Relaxed structures: Sc2Al3Ge2

The outermost plane of Al on both faces of a (100) film of Sc2Al3Ge2 was replaced by Mg, Ga or In. The film has 14 atoms in its cell. They relaxed, at the in-plane lattice that an earlier step gave it.

A (100) film of Sc2Al3Ge2, about 10 Å thick (on the ordered crystal's own axes), relaxed in PBEsol:
14
Lattice="3.9237 0 0 0 6.4441 0 0 0 21.6137" pbc="T T F"
Al 0 0.256 6.662
Ge 1.962 1.916 7.156
Sc 0 3.935 7.376
Al 1.962 5.847 8.426
Ge 1.962 3.267 9.352
Sc 0 1.304 9.502
Al 0 4.662 10.339
Al 1.962 6.247 11.274
Sc 1.962 3.161 12.112
Ge 0 1.197 12.262
Al 0 5.062 13.188
Sc 1.962 0.529 14.238
Ge 0 2.549 14.457
Al 1.962 4.209 14.952

A (100) film of Sc2Al3Ge2, about 10 Å thick (on the ordered crystal's own axes), with Mg for the outermost Al, relaxed in PBEsol:
14
Lattice="3.9237 0 0 0 6.4441 0 0 0 21.2877" pbc="T T F"
Mg 0 0.257 6.238
Ge 1.962 1.876 7.141
Sc 0 3.822 7.255
Al 1.962 5.805 8.223
Ge 1.962 3.258 9.232
Sc 0 1.261 9.324
Al 0 4.684 10.158
Al 1.962 6.225 11.13
Sc 1.962 3.204 11.964
Ge 0 1.206 12.056
Al 0 5.104 13.064
Sc 1.962 0.642 14.032
Ge 0 2.589 14.147
Mg 1.962 4.207 15.05

A (100) film of Sc2Al3Ge2, about 10 Å thick (on the ordered crystal's own axes), with Ga for the outermost Al, relaxed in PBEsol:
14
Lattice="3.9237 0 0 0 6.4441 0 0 0 21.2877" pbc="T T F"
Ga 0 0.199 6.493
Ge 1.962 1.908 7.01
Sc 0 3.952 7.207
Al 1.962 5.867 8.274
Ge 1.962 3.271 9.175
Sc 0 1.317 9.348
Al 0 4.662 10.179
Al 1.962 6.247 11.109
Sc 1.962 3.148 11.94
Ge 0 1.194 12.112
Al 0 5.042 13.014
Sc 1.962 0.512 14.08
Ge 0 2.557 14.278
Ga 1.962 4.266 14.795

A (100) film of Sc2Al3Ge2, about 10 Å thick (on the ordered crystal's own axes), with In for the outermost Al, relaxed in PBEsol:
14
Lattice="3.9237 0 0 0 6.4441 0 0 0 21.2877" pbc="T T F"
In 0 0.178 6.075
Ge 1.962 1.933 7.094
Sc 0 3.874 7.227
Al 1.962 5.83 8.255
Ge 1.962 3.255 9.243
Sc 0 1.275 9.305
Al 0 4.677 10.164
Al 1.962 6.232 11.123
Ge 0 1.21 12.044
Sc 1.962 3.189 11.982
Al 0 5.079 13.033
Sc 1.962 0.591 14.061
Ge 0 2.532 14.194
In 1.962 4.287 15.212
